LiLaSn2O6 (P4/mmm)

LiLaSn2O6 was built from NaLaTi2O6 (P4/mmm; itself made from SrTiO3 by substitution) by replacing Ti by Zr, then replacing Na by Li, then replacing Zr by Sn.

PBEsol: plane-wave DFT (VASP), gave the structure
MACE-MPA-0: machine-learned potential, relaxed for itself
revTPSS: meta-GGA DFT (VASP), at the PBEsol geometry

Computing times, on virtual CPUs of a shared server
Method | k-points | One run
PBEsol (VASP) | 6×6×3 | 3.5 min on 1 CPU
revTPSS (VASP) | 6×6×3 | 10 min on 1 CPU
MACE-MPA-0 | n/a | under 1 s on 1 CPU
One run is the wall time to compute the 10-atom cell from scratch, at fixed geometry with those k-points, plus any analysis of its bands, orbitals and charges, which differs between methods.

A machine-learned potential finds that this structure, once disturbed, distorts and gains at least 145 meV per atom.

The crystal is tetragonal (P4/mmm). Its primitive cell in fractional coordinates:
a, b, c = 4.008, 4.008, 8.172 Å; α, β, γ = 90°, 90°, 90°
O 0 0.5 0.2182
O 0.5 0 0.2182
O 0.5 0.5 0
O 0 0.5 0.7818
O 0.5 0 0.7818
O 0.5 0.5 0.5
Li 0 0 0.5
Sn 0.5 0.5 0.2557
Sn 0.5 0.5 0.7443
La 0 0 0

At 0 K, MACE-MPA-0 finds it unstable, with imaginary vibration at the zone centre (down to 267i cm⁻¹).

Property | Method and value
Band gap (eV) | PBEsol gives 1.69, revTPSS gives 1.95
Formation energy (eV/atom) | PBEsol gives −2.145, MACE-MPA-0 gives −2.189
Volume per atom (Å³) | PBEsol gives 13.13, MACE-MPA-0 gives 13.48
Bulk modulus (GPa) | MACE-MPA-0 gives 151
Harmonic-mean electron mass (m_e) | PBEsol gives 0.225

In PBEsol the gap is indirect; the valence edge is mainly O p; the conduction edge is mainly Sn s and O s.